Relaxed structures: Ti2NbCN2

The amount of Ta in Ti2NbCN2 was varied, by putting it in place of one Nb atom in cells of 54 and 24 atoms. In each cell the atoms and the lattice relaxed.

Ta substituting for Nb in Ti2NbCN2 (P-3m1), 11.1% Ta, relaxed in PBE (Quantum ESPRESSO):
{"group": "R-3m", "cell": {"a": 9.163, "c": 22.722}, "sites": [["C", "3b", 0, 0, 0.5], ["C", "6c", 0, 0, 0.1663], ["C", "18g", 0, 0.3334, 0.5], ["N", "18h", 0.1092, 0.5546, 0.3912], ["N", "18h", 0.1097, 0.2194, 0.0558], ["N", "18h", 0.1103, 0.2206, 0.3929], ["Nb", "6c", 0, 0, 0.3336], ["Nb", "18f", 0, 0.3418, 0], ["Ta", "3a", 0, 0, 0], ["Ti", "18h", 0.1103, 0.5551, 0.5531], ["Ti", "18h", 0.1103, 0.5552, 0.2208], ["Ti", "18h", 0.1106, 0.2212, 0.221]]}

Ta substituting for Nb in Ti2NbCN2 (P-3m1), 25% Ta, relaxed in PBE (Quantum ESPRESSO):
{"group": "P-3m1", "cell": {"a": 6.113, "c": 7.556}, "sites": [["C", "1b", 0, 0, 0.5], ["C", "3f", 0, 0.5, 0.5], ["N", "2d", "1/3", "2/3", 0.1748], ["N", "6i", 0.164, 0.3279, 0.8273], ["Nb", "3e", 0, 0.5, 0], ["Ta", "1a", 0, 0, 0], ["Ti", "2d", "1/3", "2/3", 0.6671], ["Ti", "6i", 0.1676, 0.3353, 0.3392]]}
